Relaxed structures: TiNi2Zn

In TiNi2Zn, every Ti atom was replaced by Sc or Hf. Each began in the structure of TiNi2Zn, and the atoms and the lattice relaxed within its symmetry.

TiNi2Zn (P4/mmm), relaxed in rVV10 (VASP):
{"group": "P4/mmm", "cell": {"a": 3.031, "c": 5.707}, "sites": [["Ni", "2g", 0, 0, 0.2465], ["Ti", "1c", 0.5, 0.5, 0], ["Zn", "1d", 0.5, 0.5, 0.5]]}

TiNi2Zn (P4/mmm), relaxed in MS0 (VASP):
{"group": "P4/mmm", "cell": {"a": 3.002, "c": 5.465}, "sites": [["Ni", "2g", 0, 0, 0.252], ["Ti", "1c", 0.5, 0.5, 0], ["Zn", "1d", 0.5, 0.5, 0.5]]}

TiNi2Zn (P4/mmm), relaxed in r2SCAN+rVV10 (our DFT code):
{"group": "P4/mmm", "cell": {"a": 2.988, "c": 5.538}, "sites": [["Ni", "2g", 0, 0, 0.2506], ["Ti", "1c", 0.5, 0.5, 0], ["Zn", "1d", 0.5, 0.5, 0.5]]}

TiNi2Zn (P4/mmm), relaxed in HSEsol (our DFT code):
{"group": "P4/mmm", "cell": {"a": 2.968, "c": 5.552}, "sites": [["Ni", "2g", 0, 0, 0.2444], ["Ti", "1c", 0.5, 0.5, 0], ["Zn", "1d", 0.5, 0.5, 0.5]]}

TiNi2Zn (P4/mmm), relaxed in LDA (SIESTA):
{"group": "P4/mmm", "cell": {"a": 2.926, "c": 5.538}, "sites": [["Ni", "2g", 0, 0, 0.2492], ["Ti", "1c", 0.5, 0.5, 0], ["Zn", "1d", 0.5, 0.5, 0.5]]}

ScNi2Zn (P4/mmm), relaxed in PBEsol (our DFT code):
{"group": "P4/mmm", "cell": {"a": 3.09, "c": 5.572}, "sites": [["Ni", "2g", 0, 0, 0.2738], ["Sc", "1c", 0.5, 0.5, 0], ["Zn", "1d", 0.5, 0.5, 0.5]]}

ScNi2Zn (P4/mmm), relaxed in MS0 (VASP):
{"group": "P4/mmm", "cell": {"a": 3.114, "c": 5.561}, "sites": [["Ni", "2g", 0, 0, 0.2759], ["Sc", "1c", 0.5, 0.5, 0], ["Zn", "1d", 0.5, 0.5, 0.5]]}

ScNi2Zn (P4/mmm), relaxed in r2SCAN+rVV10 (our DFT code):
{"group": "P4/mmm", "cell": {"a": 3.097, "c": 5.58}, "sites": [["Ni", "2g", 0, 0, 0.2749], ["Sc", "1c", 0.5, 0.5, 0], ["Zn", "1d", 0.5, 0.5, 0.5]]}

ScNi2Zn (P4/mmm), relaxed in HSE06 (our DFT code):
{"group": "P4/mmm", "cell": {"a": 3.146, "c": 5.548}, "sites": [["Ni", "2g", 0, 0, 0.2709], ["Sc", "1c", 0.5, 0.5, 0], ["Zn", "1d", 0.5, 0.5, 0.5]]}

ScNi2Zn (P4/mmm), relaxed in LDA (SIESTA):
{"group": "P4/mmm", "cell": {"a": 3.03, "c": 5.522}, "sites": [["Ni", "2g", 0, 0, 0.2722], ["Sc", "1c", 0.5, 0.5, 0], ["Zn", "1d", 0.5, 0.5, 0.5]]}

HfNi2Zn (P4/mmm), relaxed in PBEsol (our DFT code):
{"group": "P4/mmm", "cell": {"a": 3.107, "c": 5.644}, "sites": [["Hf", "1c", 0.5, 0.5, 0], ["Ni", "2g", 0, 0, 0.2686], ["Zn", "1d", 0.5, 0.5, 0.5]]}

HfNi2Zn (P4/mmm), relaxed in rVV10 (VASP):
{"group": "P4/mmm", "cell": {"a": 3.171, "c": 5.761}, "sites": [["Hf", "1c", 0.5, 0.5, 0], ["Ni", "2g", 0, 0, 0.2658], ["Zn", "1d", 0.5, 0.5, 0.5]]}

HfNi2Zn (P4/mmm), relaxed in MS0 (VASP):
{"group": "P4/mmm", "cell": {"a": 3.107, "c": 5.597}, "sites": [["Hf", "1c", 0.5, 0.5, 0], ["Ni", "2g", 0, 0, 0.2676], ["Zn", "1d", 0.5, 0.5, 0.5]]}

HfNi2Zn (P4/mmm), relaxed in r2SCAN+rVV10 (our DFT code):
{"group": "P4/mmm", "cell": {"a": 3.107, "c": 5.653}, "sites": [["Hf", "1c", 0.5, 0.5, 0], ["Ni", "2g", 0, 0, 0.2691], ["Zn", "1d", 0.5, 0.5, 0.5]]}

HfNi2Zn (P4/mmm), relaxed in HSEsol (our DFT code):
{"group": "P4/mmm", "cell": {"a": 3.098, "c": 5.657}, "sites": [["Hf", "1c", 0.5, 0.5, 0], ["Ni", "2g", 0, 0, 0.2678], ["Zn", "1d", 0.5, 0.5, 0.5]]}

HfNi2Zn (P4/mmm), relaxed in HSE06 (our DFT code):
{"group": "P4/mmm", "cell": {"a": 3.128, "c": 5.738}, "sites": [["Hf", "1c", 0.5, 0.5, 0], ["Ni", "2g", 0, 0, 0.2655], ["Zn", "1d", 0.5, 0.5, 0.5]]}

HfNi2Zn (P4/mmm), relaxed in LDA (SIESTA):
{"group": "P4/mmm", "cell": {"a": 3.036, "c": 5.642}, "sites": [["Hf", "1c", 0.5, 0.5, 0], ["Ni", "2g", 0, 0, 0.2694], ["Zn", "1d", 0.5, 0.5, 0.5]]}

ScNi2Zn (P4/mmm), held on the lattice of TiNi2Zn, relaxed in r2SCAN (our DFT code):
{"group": "P4/mmm", "cell": {"a": 2.996, "c": 5.568}, "sites": [["Ni", "2g", 0, 0, 0.274], ["Sc", "1c", 0.5, 0.5, 0], ["Zn", "1d", 0.5, 0.5, 0.5]]}

ScNi2Zn (P4/mmm), held on the lattice of TiNi2Zn, relaxed in PBEsol (our DFT code):
{"group": "P4/mmm", "cell": {"a": 2.988, "c": 5.526}, "sites": [["Ni", "2g", 0, 0, 0.2727], ["Sc", "1c", 0.5, 0.5, 0], ["Zn", "1d", 0.5, 0.5, 0.5]]}

ScNi2Zn (P4/mmm), held on the lattice of TiNi2Zn, relaxed in MS0 (VASP):
{"group": "P4/mmm", "cell": {"a": 3.001, "c": 5.465}, "sites": [["Ni", "2g", 0, 0, 0.2751], ["Sc", "1c", 0.5, 0.5, 0], ["Zn", "1d", 0.5, 0.5, 0.5]]}

ScNi2Zn (P4/mmm), held on the lattice of TiNi2Zn, relaxed in r2SCAN+rVV10 (our DFT code):
{"group": "P4/mmm", "cell": {"a": 2.988, "c": 5.54}, "sites": [["Ni", "2g", 0, 0, 0.2738], ["Sc", "1c", 0.5, 0.5, 0], ["Zn", "1d", 0.5, 0.5, 0.5]]}

ScNi2Zn (P4/mmm), held on the lattice of TiNi2Zn, relaxed in HSE06 (our DFT code):
{"group": "P4/mmm", "cell": {"a": 2.996, "c": 5.628}, "sites": [["Ni", "2g", 0, 0, 0.2704], ["Sc", "1c", 0.5, 0.5, 0], ["Zn", "1d", 0.5, 0.5, 0.5]]}

ScNi2Zn (P4/mmm), held on the lattice of TiNi2Zn, relaxed in LDA (SIESTA):
{"group": "P4/mmm", "cell": {"a": 2.926, "c": 5.54}, "sites": [["Ni", "2g", 0, 0, 0.271], ["Sc", "1c", 0.5, 0.5, 0], ["Zn", "1d", 0.5, 0.5, 0.5]]}
